Relaxed structures: AlB6N4P3

The amount of Si in AlB6N4P3 was varied, by putting it in place of one P atom (site 2 of 3) in cells of 42 and 28 atoms. In each cell the atoms and the lattice relaxed.

AlB6N4P3 (R3m), relaxed in PBEsol (VASP):
{"group": "R3m", "cell": {"a": 2.93, "c": 50.91}, "sites": [["Al", "3a", 0, 0, 0.2839], ["B", "3a", 0, 0, 0.0129], ["B", "3a", 0, 0, 0.1334], ["B", "3a", 0, 0, 0.4268], ["B", "3a", 0, 0, 0.5729], ["B", "3a", 0, 0, 0.7201], ["B", "3a", 0, 0, 0.8529], ["N", "3a", 0, 0, 0.0436], ["N", "3a", 0, 0, 0.457], ["N", "3a", 0, 0, 0.6035], ["N", "3a", 0, 0, 0.7503], ["P", "3a", 0, 0, 0.1718], ["P", "3a", 0, 0, 0.3305], ["P", "3a", 0, 0, 0.8907]]}

Si substituting for P (site 2 of 3) in AlB6N4P3 (R3m), 11.1% Si, relaxed in r2SCAN (VASP):
42
Lattice="-4.4112 -2.5469 0 0.0001 5.0937 0 1.4704 -0.849 -17.0218" pbc="T T T"
B -1.471 -0.849 -16.369
B -2.941 1.698 -16.374
B 0 1.698 -16.374
N -1.471 -0.849 -14.806
N -2.941 1.698 -14.809
N 0 1.698 -14.809
B -2.941 0 -14.29
B 0 0 -14.291
B -1.47 2.547 -14.291
N -2.941 0 -12.763
N 0.001 0 -12.765
N -1.47 2.546 -12.765
B -2.941 -1.698 -12.248
B -1.471 0.849 -12.248
B 0.002 3.395 -12.248
N -2.941 -1.706 -10.721
N -1.463 0.853 -10.721
N -0.007 3.4 -10.721
B -1.444 -0.864 -10.211
B -2.941 1.728 -10.21
B -0.026 1.683 -10.21
P -1.463 -0.853 -8.259
P -2.941 1.706 -8.258
P -0.007 1.694 -8.258
B -2.941 0 -7.602
B 0 0 -7.515
B -1.47 2.547 -7.515
Si -2.941 0 -5.636
P 0 0 -5.564
P -1.47 2.547 -5.564
B -2.941 -1.718 -4.747
B -1.453 0.859 -4.747
B -0.018 3.406 -4.747
N -2.941 -1.706 -3.185
N -1.464 0.853 -3.185
N -0.007 3.4 -3.185
Al -1.477 -0.845 -2.525
Al -2.941 1.69 -2.525
Al 0.006 1.702 -2.525
P -1.472 -0.848 -0.145
P -2.941 1.696 -0.145
P 0.002 1.699 -0.145

Si substituting for P (site 2 of 3) in AlB6N4P3 (R3m), 11.1% Si, relaxed in PBEsol (VASP):
42
Lattice="-4.3915 -2.5355 0 0 5.0709 0 1.464 -0.8452 -17.0431" pbc="T T T"
B -1.464 -0.845 -16.372
B -2.928 1.69 -16.377
B 0 1.69 -16.377
N -1.464 -0.845 -14.813
N -2.928 1.69 -14.817
N 0 1.69 -14.817
B -2.928 0 -14.309
B 0 0 -14.309
B -1.464 2.535 -14.309
N -2.928 0 -12.777
N 0.001 0 -12.778
N -1.464 2.535 -12.778
B -2.928 -1.689 -12.27
B -1.465 0.845 -12.27
B 0.002 3.379 -12.27
N -2.928 -1.695 -10.738
N -1.46 0.847 -10.738
N -0.004 3.383 -10.738
B -1.442 -0.858 -10.238
B -2.928 1.715 -10.238
B -0.022 1.678 -10.238
P -1.454 -0.851 -8.283
P -2.927 1.701 -8.283
P -0.009 1.685 -8.283
B -2.927 0 -7.619
B 0 0 -7.524
B -1.464 2.535 -7.524
Si -2.927 0 -5.657
P 0 0 -5.581
P -1.464 2.535 -5.581
B -2.927 -1.71 -4.745
B -1.446 0.855 -4.745
B -0.017 3.39 -4.745
N -2.928 -1.698 -3.199
N -1.457 0.849 -3.199
N -0.007 3.384 -3.199
Al -1.471 -0.841 -2.514
Al -2.928 1.682 -2.514
Al 0.007 1.694 -2.514
P -1.466 -0.844 -0.135
P -2.928 1.688 -0.135
P 0.002 1.692 -0.135

Si substituting for P (site 2 of 3) in AlB6N4P3 (R3m), 16.7% Si, relaxed in r2SCAN (VASP):
28
Lattice="-2.9374 0 0 -1.4687 -2.5438 0 0 1.6959 34.1552" pbc="T T T"
B -2.937 0 0.591
N -2.937 0 2.155
B -2.937 -1.696 2.675
N -2.937 -1.696 4.198
B -1.469 -0.848 4.719
N -1.469 -0.848 6.242
B -2.937 0 6.756
P -2.937 0 8.708
B -2.937 -1.696 9.417
Si -2.937 -1.696 11.416
B -1.469 -0.848 12.451
N -1.469 -0.848 13.969
Al -2.937 0 14.64
P -2.937 0 17.013
B -1.469 0.848 17.794
N -1.469 0.848 19.367
B -1.469 -0.848 19.877
N -1.469 -0.848 21.411
B -2.937 0 21.92
N -2.937 0 23.454
B -1.469 0.848 23.959
P -1.469 0.848 25.911
B -1.469 -0.848 26.632
P -1.469 -0.848 28.567
B -2.937 0 29.334
N -2.937 0 30.909
Al -1.469 0.848 31.589
P -1.469 0.848 33.959
